Relaxed structures: Ni

The outermost plane of Ni on both faces of a (11-20) film of Ni was replaced by Fe, Co or Pd. The film has 12 atoms in its cell. They relaxed, at the in-plane lattice that an earlier step gave it.

A (11-20) film of Ni, about 8 Å thick, spin-polarized, relaxed in PBE (VASP):
12
Lattice="4.0805 0 0 0 4.3043 0 0 0 19.2127" pbc="T T F"
Ni 3.06 0.684 6.611
Ni 1.02 3.62 6.611
Ni 1.02 1.463 7.725
Ni 3.06 2.841 7.725
Ni 3.06 0.717 8.979
Ni 1.02 3.587 8.979
Ni 1.02 1.435 10.234
Ni 3.06 2.87 10.234
Ni 3.06 0.689 11.488
Ni 1.02 3.616 11.488
Ni 1.02 1.468 12.602
Ni 3.06 2.836 12.602

A (11-20) film of Ni, about 8 Å thick, with Fe for the outermost Ni, spin-polarized, relaxed in PBE (VASP):
12
Lattice="4.0805 0 0 0 4.3043 0 0 0 18.9908" pbc="T T F"
Fe 3.06 0.756 6.453
Fe 1.02 3.548 6.453
Ni 1.02 1.422 7.563
Ni 3.06 2.882 7.563
Ni 3.06 0.738 8.869
Ni 1.02 3.566 8.869
Ni 1.02 1.414 10.122
Ni 3.06 2.891 10.122
Ni 3.06 0.73 11.428
Ni 1.02 3.574 11.428
Fe 1.02 1.396 12.538
Fe 3.06 2.908 12.538

A (11-20) film of Ni, about 8 Å thick, with Co for the outermost Ni, spin-polarized, relaxed in PBE (VASP):
12
Lattice="4.0805 0 0 0 4.3043 0 0 0 18.9908" pbc="T T F"
Co 3.06 0.631 6.493
Co 1.02 3.673 6.493
Ni 1.02 1.494 7.6
Ni 3.06 2.81 7.6
Ni 3.06 0.702 8.871
Ni 1.02 3.602 8.871
Ni 1.02 1.45 10.12
Ni 3.06 2.854 10.12
Ni 3.06 0.658 11.391
Ni 1.02 3.646 11.391
Co 1.02 1.521 12.498
Co 3.06 2.783 12.498

A (11-20) film of Ni, about 8 Å thick, with Pd for the outermost Ni, spin-polarized, relaxed in PBE (VASP):
12
Lattice="4.0805 0 0 0 4.3043 0 0 0 18.9908" pbc="T T F"
Pd 3.06 0.931 6.153
Pd 1.02 3.373 6.153
Ni 1.02 1.344 7.648
Ni 3.06 2.96 7.648
Ni 3.06 0.762 8.853
Ni 1.02 3.543 8.853
Ni 1.02 1.391 10.137
Ni 3.06 2.914 10.137
Ni 3.06 0.808 11.343
Ni 1.02 3.496 11.343
Pd 1.02 1.221 12.838
Pd 3.06 3.083 12.838
